Relaxed structures: W3MoSe6Te2

In W3MoSe6Te2, every W atom was replaced by V, Nb or Sn. Each began in the structure of W3MoSe6Te2, and the atoms and the lattice relaxed within its symmetry.

W3MoSe6Te2 (Pm), relaxed in rev-vdW-DF2 (VASP):
{"group": "Pm", "cell": {"a": 5.809, "b": 3.36, "c": 13.455, "beta": 90.02}, "sites": [["Mo", "1b", 0.1652, 0.5, 0.753], ["Se", "1a", 0.3349, 0, 0.8749], ["Se", "1a", 0.6653, 0, 0.3751], ["Se", "1b", 0.1656, 0.5, 0.1286], ["Se", "1b", 0.1656, 0.5, 0.3778], ["Se", "1b", 0.8342, 0.5, 0.6292], ["Se", "1b", 0.835, 0.5, 0.8776], ["Te", "1a", 0.3345, 0, 0.6123], ["Te", "1a", 0.6645, 0, 0.1119], ["W", "1a", 0.3279, 0, 0.2531], ["W", "1a", 0.6713, 0, 0.7535], ["W", "1b", 0.8359, 0.5, 0.253]]}

V3MoSe6Te2 (Pm), held on the lattice of W3MoSe6Te2, spin-polarized, relaxed in rev-vdW-DF2 (VASP):
{"group": "Pm", "cell": {"a": 5.81, "b": 3.36, "c": 13.454, "beta": 90.02}, "sites": [["Mo", "1b", 0.1647, 0.5, 0.7533], ["Se", "1a", 0.3383, 0, 0.8733], ["Se", "1a", 0.6677, 0, 0.3674], ["Se", "1b", 0.1677, 0.5, 0.3721], ["Se", "1b", 0.1684, 0.5, 0.1345], ["Se", "1b", 0.8253, 0.5, 0.6346], ["Se", "1b", 0.8268, 0.5, 0.8727], ["Te", "1a", 0.3376, 0, 0.6133], ["Te", "1a", 0.6671, 0, 0.1156], ["V", "1a", 0.3298, 0, 0.2539], ["V", "1a", 0.6667, 0, 0.7546], ["V", "1b", 0.8398, 0.5, 0.2547]]}
